Relaxed structures: NiO

A uniaxial stress strained NiO along [11-20]. Positive strain is tensile. The atoms and the rest of the lattice relaxed, so that the only stress is the imposed one.

NiO (R-3m), spin-polarized, relaxed in LDA+U (VASP):
{"group": "R-3m", "cell": {"a": 2.86, "c": 6.986}, "sites": [["Ni", "3a", 0, 0, 0], ["O", "3b", 0, 0, 0.5]]}

NiO (R-3m), -0.75% uniaxial strain along [11-20], spin-polarized, relaxed in PBEsol (our DFT code):
{"group": "C2/m", "cell": {"a": 5.03, "b": 2.901, "c": 2.916, "beta": 124.92}, "sites": [["Ni", "2a", 0, 0, 0], ["O", "2d", 0, 0.5, 0.5]]}

NiO (R-3m), -1.5% uniaxial strain along [11-20], spin-polarized, relaxed in PBEsol (our DFT code):
{"group": "C2/m", "cell": {"a": 5.041, "b": 2.879, "c": 2.93, "beta": 125.02}, "sites": [["Ni", "2a", 0, 0, 0], ["O", "2d", 0, 0.5, 0.5]]}

NiO (R-3m), -1.5% uniaxial strain along [11-20], spin-polarized, relaxed in r2SCAN (our DFT code):
{"group": "C2/m", "cell": {"a": 5.107, "b": 2.903, "c": 2.961, "beta": 125.2}, "sites": [["Ni", "2a", 0, 0, 0], ["O", "2d", 0, 0.5, 0.5]]}

NiO (R-3m), -1.5% uniaxial strain along [11-20], spin-polarized, relaxed in HSE06 (our DFT code):
{"group": "C2/m", "cell": {"a": 5.129, "b": 2.909, "c": 2.969, "beta": 125.27}, "sites": [["Ni", "2a", 0, 0, 0], ["O", "2d", 0, 0.5, 0.5]]}

NiO (R-3m), -2.25% uniaxial strain along [11-20], spin-polarized, relaxed in PBEsol (our DFT code):
{"group": "C2/m", "cell": {"a": 5.052, "b": 2.857, "c": 2.944, "beta": 125.13}, "sites": [["Ni", "2a", 0, 0, 0], ["O", "2d", 0, 0.5, 0.5]]}

NiO (R-3m), -2.25% uniaxial strain along [11-20], spin-polarized, relaxed in LDA+U (VASP):
{"group": "C2/m", "cell": {"a": 4.97, "b": 2.795, "c": 2.884, "beta": 125.34}, "sites": [["Ni", "2a", 0, 0, 0], ["O", "2d", 0, 0.5, 0.5]]}

NiO (R-3m), -2.25% uniaxial strain along [11-20], spin-polarized, relaxed in r2SCAN (our DFT code):
{"group": "C2/m", "cell": {"a": 5.117, "b": 2.881, "c": 2.972, "beta": 125.27}, "sites": [["Ni", "2a", 0, 0, 0], ["O", "2d", 0, 0.5, 0.5]]}

NiO (R-3m), -2.25% uniaxial strain along [11-20], spin-polarized, relaxed in HSE06 (our DFT code):
{"group": "C2/m", "cell": {"a": 5.139, "b": 2.887, "c": 2.979, "beta": 125.33}, "sites": [["Ni", "2a", 0, 0, 0], ["O", "2d", 0, 0.5, 0.5]]}

NiO (R-3m), -2.25% uniaxial strain along [11-20], other dimensions held, spin-polarized, relaxed in PBEsol (our DFT code):
{"group": "C2/m", "cell": {"a": 5.018, "b": 2.857, "c": 2.903, "beta": 124.81}, "sites": [["Ni", "2a", 0, 0, 0], ["O", "2d", 0, 0.5, 0.5]]}
